Relaxed structures: NiFe

Shear strain was applied to NiFe between [001] and [100]. The strain is the decrease of the right angle between them, in hundredths of a radian. Only the atoms relaxed in the strained cells.

NiFe (P4/mmm), spin-polarized, relaxed in PBEsol (VASP):
{"group": "P4/mmm", "cell": {"a": 2.467, "c": 3.534}, "sites": [["Fe", "1a", 0, 0, 0], ["Ni", "1d", 0.5, 0.5, 0.5]]}

NiFe (P4/mmm), spin-polarized, relaxed in SCAN+rVV10 (VASP):
{"group": "P4/mmm", "cell": {"a": 2.485, "c": 3.52}, "sites": [["Fe", "1a", 0, 0, 0], ["Ni", "1d", 0.5, 0.5, 0.5]]}

NiFe (P4/mmm), +1.12% shear strain between [001] and [100], spin-polarized, relaxed in PBEsol (VASP):
{"group": "P2/m", "cell": {"a": 2.467, "b": 2.467, "c": 3.534, "beta": 90.64}, "sites": [["Fe", "1a", 0, 0, 0], ["Ni", "1h", 0.5, 0.5, 0.5]]}

NiFe (P4/mmm), +1.12% shear strain between [001] and [100], spin-polarized, relaxed in SCAN+rVV10 (VASP):
{"group": "P2/m", "cell": {"a": 2.486, "b": 2.486, "c": 3.521, "beta": 90.64}, "sites": [["Fe", "1a", 0, 0, 0], ["Ni", "1h", 0.5, 0.5, 0.5]]}

NiFe (P4/mmm), +1.12% shear strain between [001] and [100], spin-polarized, relaxed in LDA (SIESTA):
{"group": "P2/m", "cell": {"a": 2.429, "b": 2.429, "c": 3.505, "beta": 90.64}, "sites": [["Fe", "1a", 0, 0, 0], ["Ni", "1h", 0.5, 0.5, 0.5]]}

NiFe (P4/mmm), +2.25% shear strain between [001] and [100], spin-polarized, relaxed in PBEsol (VASP):
{"group": "P2/m", "cell": {"a": 2.467, "b": 2.467, "c": 3.534, "beta": 91.29}, "sites": [["Fe", "1a", 0, 0, 0], ["Ni", "1h", 0.5, 0.5, 0.5]]}

NiFe (P4/mmm), +2.25% shear strain between [001] and [100], spin-polarized, relaxed in SCAN+rVV10 (VASP):
{"group": "P2/m", "cell": {"a": 2.486, "b": 2.486, "c": 3.521, "beta": 91.29}, "sites": [["Fe", "1a", 0, 0, 0], ["Ni", "1h", 0.5, 0.5, 0.5]]}

NiFe (P4/mmm), +2.25% shear strain between [001] and [100], spin-polarized, relaxed in LDA (SIESTA):
{"group": "P2/m", "cell": {"a": 2.429, "b": 2.429, "c": 3.505, "beta": 91.29}, "sites": [["Fe", "1a", 0, 0, 0], ["Ni", "1h", 0.5, 0.5, 0.5]]}

NiFe (P4/mmm), +3.38% shear strain between [001] and [100], spin-polarized, relaxed in PBEsol (VASP):
{"group": "P2/m", "cell": {"a": 2.467, "b": 2.467, "c": 3.534, "beta": 91.94}, "sites": [["Fe", "1a", 0, 0, 0], ["Ni", "1h", 0.5, 0.5, 0.5]]}

NiFe (P4/mmm), +3.38% shear strain between [001] and [100], spin-polarized, relaxed in SCAN+rVV10 (VASP):
{"group": "P2/m", "cell": {"a": 2.486, "b": 2.486, "c": 3.521, "beta": 91.94}, "sites": [["Fe", "1a", 0, 0, 0], ["Ni", "1h", 0.5, 0.5, 0.5]]}

NiFe (P4/mmm), +3.38% shear strain between [001] and [100], spin-polarized, relaxed in LDA (SIESTA):
{"group": "P2/m", "cell": {"a": 2.429, "b": 2.429, "c": 3.505, "beta": 91.94}, "sites": [["Fe", "1a", 0, 0, 0], ["Ni", "1h", 0.5, 0.5, 0.5]]}
